Relaxed structures: Rh3Pt5

In Rh3Pt5, every Pt atom was replaced by Ru, Pd or Ir. Each began in the structure of Rh3Pt5, and the atoms and the lattice relaxed within its symmetry.

Rh3Pt5 (I-4m2), relaxed in r2SCAN (VASP):
{"group": "I-4m2", "cell": {"a": 3.889, "c": 15.6}, "sites": [["Pt", "2b", 0, 0, 0.5], ["Pt", "4e", 0, 0, 0.2503], ["Pt", "4f", 0, 0.5, 0.6231], ["Rh", "2a", 0, 0, 0], ["Rh", "4f", 0, 0.5, 0.1225]]}

Rh3Pt5 (I-4m2), relaxed in PBEsol (Quantum ESPRESSO):
{"group": "I-4m2", "cell": {"a": 3.861, "c": 15.485}, "sites": [["Pt", "2b", 0, 0, 0.5], ["Pt", "4e", 0, 0, 0.2501], ["Pt", "4f", 0, 0.5, 0.6232], ["Rh", "2a", 0, 0, 0], ["Rh", "4f", 0, 0.5, 0.1229]]}

Rh3Pt5 (I-4m2), relaxed in BEEF-vdW (VASP):
{"group": "I-4m2", "cell": {"a": 3.937, "c": 15.791}, "sites": [["Pt", "2b", 0, 0, 0.5], ["Pt", "4e", 0, 0, 0.2502], ["Pt", "4f", 0, 0.5, 0.623], ["Rh", "2a", 0, 0, 0], ["Rh", "4f", 0, 0.5, 0.1226]]}

Rh3Ru5 (I-4m2), relaxed in PBEsol (Quantum ESPRESSO):
{"group": "I-4m2", "cell": {"a": 3.772, "c": 15.068}, "sites": [["Rh", "2a", 0, 0, 0], ["Rh", "4f", 0, 0.5, 0.1268], ["Ru", "2b", 0, 0, 0.5], ["Ru", "4e", 0, 0, 0.2484], ["Ru", "4f", 0, 0.5, 0.6244]]}

Rh3Ru5 (I-4m2), relaxed in BEEF-vdW (VASP):
{"group": "I-4m2", "cell": {"a": 3.831, "c": 15.309}, "sites": [["Rh", "2a", 0, 0, 0], ["Rh", "4f", 0, 0.5, 0.127], ["Ru", "2b", 0, 0, 0.5], ["Ru", "4e", 0, 0, 0.2483], ["Ru", "4f", 0, 0.5, 0.6244]]}

Rh3Pd5 (I-4m2), relaxed in PBEsol (Quantum ESPRESSO):
{"group": "I-4m2", "cell": {"a": 3.84, "c": 15.396}, "sites": [["Pd", "2b", 0, 0, 0.5], ["Pd", "4e", 0, 0, 0.2499], ["Pd", "4f", 0, 0.5, 0.6234], ["Rh", "2a", 0, 0, 0], ["Rh", "4f", 0, 0.5, 0.1228]]}

Rh3Pd5 (I-4m2), relaxed in BEEF-vdW (VASP):
{"group": "I-4m2", "cell": {"a": 3.927, "c": 15.742}, "sites": [["Pd", "2b", 0, 0, 0.5], ["Pd", "4e", 0, 0, 0.2498], ["Pd", "4f", 0, 0.5, 0.6232], ["Rh", "2a", 0, 0, 0], ["Rh", "4f", 0, 0.5, 0.1224]]}

Rh3Ir5 (I-4m2), relaxed in BEEF-vdW (VASP):
{"group": "I-4m2", "cell": {"a": 3.868, "c": 15.479}, "sites": [["Ir", "2b", 0, 0, 0.5], ["Ir", "4e", 0, 0, 0.2492], ["Ir", "4f", 0, 0.5, 0.6244], ["Rh", "2a", 0, 0, 0], ["Rh", "4f", 0, 0.5, 0.1262]]}

Rh3Ir5 (I-4m2), held on the lattice of Rh3Pt5, relaxed in r2SCAN (VASP):
{"group": "I-4m2", "cell": {"a": 3.889, "c": 15.6}, "sites": [["Ir", "2b", 0, 0, 0.5], ["Ir", "4e", 0, 0, 0.249], ["Ir", "4f", 0, 0.5, 0.6243], ["Rh", "2a", 0, 0, 0], ["Rh", "4f", 0, 0.5, 0.1266]]}

Rh3Ir5 (I-4m2), held on the lattice of Rh3Pt5, relaxed in PBEsol (Quantum ESPRESSO):
{"group": "I-4m2", "cell": {"a": 3.861, "c": 15.482}, "sites": [["Ir", "2b", 0, 0, 0.5], ["Ir", "4e", 0, 0, 0.2491], ["Ir", "4f", 0, 0.5, 0.6244], ["Rh", "2a", 0, 0, 0], ["Rh", "4f", 0, 0.5, 0.1264]]}

Rh3Ir5 (I-4m2), held on the lattice of Rh3Pt5, relaxed in BEEF-vdW (VASP):
{"group": "I-4m2", "cell": {"a": 3.937, "c": 15.791}, "sites": [["Ir", "2b", 0, 0, 0.5], ["Ir", "4e", 0, 0, 0.2491], ["Ir", "4f", 0, 0.5, 0.6246], ["Rh", "2a", 0, 0, 0], ["Rh", "4f", 0, 0.5, 0.1266]]}
